Relaxed structures: RbKAu2

In RbKAu2 at 2 GPa, every Au atom was replaced by Cu or Ag. Each began in the structure of RbKAu2, and the atoms and the lattice relaxed at 2 GPa within its symmetry.

RbKAu2 (Fm-3m), at 2 GPa, relaxed in PBEsol (ABINIT):
{"group": "Fm-3m", "cell": {"a": 7.685}, "sites": [["Au", "8c", 0.25, 0.25, 0.25], ["K", "4b", 0, 0, 0.5], ["Rb", "4a", 0, 0, 0]]}

RbKCu2 (Fm-3m), at 2 GPa, relaxed in PBEsol (ABINIT):
{"group": "Fm-3m", "cell": {"a": 7.6}, "sites": [["Cu", "8c", 0.25, 0.25, 0.25], ["K", "4b", 0, 0, 0.5], ["Rb", "4a", 0, 0, 0]]}

RbKAg2 (Fm-3m), at 2 GPa, relaxed in PBEsol (ABINIT):
{"group": "Fm-3m", "cell": {"a": 7.854}, "sites": [["Ag", "8c", 0.25, 0.25, 0.25], ["K", "4b", 0, 0, 0.5], ["Rb", "4a", 0, 0, 0]]}
